Trigonal Rb2CaNiF6 from first principles

The starting structure is that of Cs2NaAlF6 (R-3m), with Al replaced by Ni, Cs replaced by Rb, and Na replaced by Ca.

Method
VASP relaxed the atoms and the lattice in PBE+U, with PBE PAW potentials (F, Ca_pv, Ni_pv, Rb_sv), a 520 eV cutoff, Gaussian smearing of 0.05 eV, U = 6.2 eV on Ni d and 4×4×4 k-points along the computed cell's own vectors. r2SCAN was run once at that geometry, with no U, from the same starting spins. The spins are collinear and spin–orbit coupling is left out, so no moment has an orbital part. An atom's moment is the part within a sphere round it, so the atoms' moments needn't add up to the cell's. In a test, such moments on V to Ni lay typically 0.2 to 0.4 μB from measured ordered moments. In a test, a search of spin orders like the one below ended with antiparallel spins for three in four known antiferromagnets, and with parallel ones for seven in eight ferromagnets.

Computing times, on virtual CPUs of a shared Intel Xeon server
Method | k-points | Work | Runs | Total CPU time
PBE+U (VASP) | 4×4×4 | 1 cell of 20 atoms, relaxed | 3 | 97 min
r2SCAN (VASP) | 4×4×4 | 1 cell of 20 atoms, fixed geometry | 1 | 2.1 h
A total includes any relaxation, mostly from another method's geometry, and further runs for band edges, spin states, other properties or references, whose cells and meshes can differ.

The PBE+U formation energy is against the pure elements, each relaxed by the same method but with no U on Ni. It includes the fitted corrections of Wang et al. (2021) that the Materials Project uses: −0.462 eV for each F and −2.541 eV for each Ni. In a test on known compounds, such values lay typically 0.05 eV per atom from measured enthalpies, and over 0.18 in one case of ten. It doesn't show whether the crystal is stable against other compounds.

Structure
The crystal is trigonal (R-3m). Its 20-atom cell in fractional coordinates:
a, b, c = 6.194, 6.194, 10.917 Å; α, β, γ = 106.48°, 106.48°, 60°
F 0.6938 0.2253 0.6129
F 0.3062 0.3062 0.3871
F 0.7747 0.3062 0.3871
F 0.2253 0.6938 0.6129
F 0.8907 0.3406 0.122
F 0.8907 0.8907 0.122
F 0.3406 0.8907 0.122
F 0.6938 0.6938 0.6129
F 0.1093 0.6594 0.878
F 0.1093 0.1093 0.878
F 0.6594 0.1093 0.878
F 0.3062 0.7747 0.3871
Ca 0.0935 0.0935 0.2805
Ca 0.9065 0.9065 0.7195
Ni 0 0 0
Ni 0.5 0.5 0.5
Rb 0.783 0.783 0.349
Rb 0.217 0.217 0.651
Rb 0.366 0.366 0.0979
Rb 0.634 0.634 0.9021

Spin moments in μB, in the same order of atoms:
PBE+U: 0.02 0.02 0.02 0.02 0.03 0.03 0.03 0.02 0.03 0.03 0.03 0.02 0.01 0.01 1.82 1.85 0.00 0.00 0.00 0.00
r2SCAN: 0.03 0.03 0.03 0.03 0.04 0.04 0.04 0.03 0.04 0.04 0.04 0.03 0.01 0.01 1.74 1.78 0.00 0.00 0.00 0.00

Results
Net spin moment of the 20-atom cell: PBE+U gives 4.00 μB, r2SCAN gives 4.00 μB
Formation energy: PBE+U gives −3.170 eV/atom
Volume: PBE+U gives 17.13 Å³ per atom

In PBE+U the state given has parallel spins, and a gap at the computed k-points. Its spins started with sizes of 3 μB on Ni. The crystal was first relaxed from a start with parallel spins, and one other pattern of signs was then tried at that geometry. The first state is the one given. The other had antiparallel spins that cancel, and lay within 1 meV per atom of Ni of it, above or below. So small a difference leaves the true order open. The relaxation kept the symmetry of the atoms and their starting spins. Any distortions of under 0.02 Å were then averaged out.